Relaxed structures: CoAl

The outermost plane of Al on both faces of a (001) film of CoAl was replaced by Si, Ti or Ag. The film has 12 atoms in its cell. They relaxed, at the in-plane lattice that an earlier step gave it.

A (001) film of CoAl, about 12 Å thick (on the ordered crystal's own axes), spin-polarized, relaxed in PBEsol:
12
Lattice="4.6101 -0.0001 0 -0.8047 2.6024 0 0 0 23.2078" pbc="T T F"
Al 1.807 0.559 6.512
Co 4.157 1.285 7.102
Co 2.204 2.107 8.397
Al 0.722 0.223 8.958
Al 3.082 0.953 10.374
Co 0.807 1.675 10.919
Co 3.431 2.486 12.289
Al 1.961 0.606 12.834
Al -0.29 1.336 14.25
Co 2.034 2.055 14.811
Co 0.885 0.274 16.105
Al 3.235 1 16.695

A (001) film of CoAl, about 12 Å thick (on the ordered crystal's own axes), with Si for the outermost Al, spin-polarized, relaxed in PBEsol:
12
Lattice="4.6101 -0.0001 0 -0.8047 2.6024 0 0 0 23.183" pbc="T T F"
Si 1.929 0.597 6.646
Co -0.308 1.33 6.949
Co 2.175 2.098 8.398
Al 0.672 0.208 8.91
Al 3.084 0.954 10.377
Co 0.8 1.673 10.885
Co 3.438 2.489 12.298
Al 1.958 0.606 12.806
Al -0.24 1.351 14.273
Co 2.062 2.063 14.785
Co 0.74 0.229 16.234
Si 3.113 0.963 16.537

A (001) film of CoAl, about 12 Å thick (on the ordered crystal's own axes), with Ti for the outermost Al, relaxed in PBEsol:
12
Lattice="4.6101 -0.0001 0 -0.8047 2.6024 0 0 0 23.183" pbc="T T F"
Ti 2.008 0.621 6.472
Co -0.351 1.317 7.028
Co 2.179 2.099 8.354
Al 0.724 0.224 8.931
Al 3.114 0.963 10.377
Co 0.843 1.686 10.89
Co 3.394 2.475 12.293
Al 1.929 0.596 12.806
Al -0.291 1.336 14.252
Co 2.059 2.062 14.829
Co 0.783 0.242 16.155
Ti 3.034 0.938 16.711

A (001) film of CoAl, about 12 Å thick (on the ordered crystal's own axes), with Ag for the outermost Al, spin-polarized, relaxed in PBEsol:
12
Lattice="4.6101 -0.0001 0 -0.8047 2.6024 0 0 0 23.183" pbc="T T F"
Ag 1.811 0.56 6.187
Co 4.094 1.266 7.198
Co 2.195 2.104 8.378
Al 0.748 0.231 8.969
Al 3.085 0.954 10.347
Co 0.815 1.678 10.925
Co 3.423 2.484 12.258
Al 1.957 0.605 12.836
Al -0.315 1.328 14.214
Co 2.043 2.057 14.805
Co 0.948 0.293 15.985
Ag 3.232 0.999 16.996
